Crystal record: Ba3ScAl2O9 (P-3m1)

Ba3ScAl2O9 was built from Ba3ScFe2O9 (P-3m1) by replacing Fe by Al.

Structure relaxed by r2SCAN in the program VASP. Relaxed separately: the machine-learned potential CHGNet 0.3.0.

Computing times, on virtual CPUs of a shared Intel Xeon server
Method | k-points | One run
r2SCAN (VASP) | 6×6×4 | not given
r2SCAN (GPAW) | 6×6×4 | 7.2 min on 8 CPUs
CHGNet 0.3.0 | n/a | under 1 s on 1 CPU
One run is the wall time to compute the 15-atom cell from scratch, at fixed geometry with those k-points, plus any analysis of its bands, orbitals and charges, which differs between methods.

The density of states is a broadened average over interpolated bands, and can be 20% or more from the value at the Fermi level itself.

The crystal is trigonal (P-3m1). Its primitive cell in POSCAR format:
Ba3ScAl2O9
1.0
5.6483 0 0
-2.8242 4.8916 0
0 0 6.9275
O Sc Al Ba
9 1 2 3
Direct
0.5 0 0
0 0.5 0
0.5 0.5 0
0.1749 0.8251 0.6793
0.8251 0.1749 0.3207
0.1749 0.3499 0.6793
0.8251 0.6501 0.3207
0.6501 0.8251 0.6793
0.3499 0.1749 0.3207
0 0 0.5
0.3333 0.6667 0.8394
0.6667 0.3333 0.1606
0 0 0
0.3333 0.6667 0.3317
0.6667 0.3333 0.6683

Method | Formation energy (eV/atom) | Volume per atom (Å³) | Bulk modulus (GPa) | Density of states within 0.4 eV of E_F (states/eV per atom)
r2SCAN | −2.901 | 12.76 | n/a | 0.84
CHGNet 0.3.0 | n/a | 13.35 | 114 | n/a

It has no band gap in r2SCAN, and the states at the Fermi level are mainly O p.

At 0 K, CHGNet 0.3.0 finds it unstable, with imaginary vibration at the zone centre (down to 136i cm⁻¹).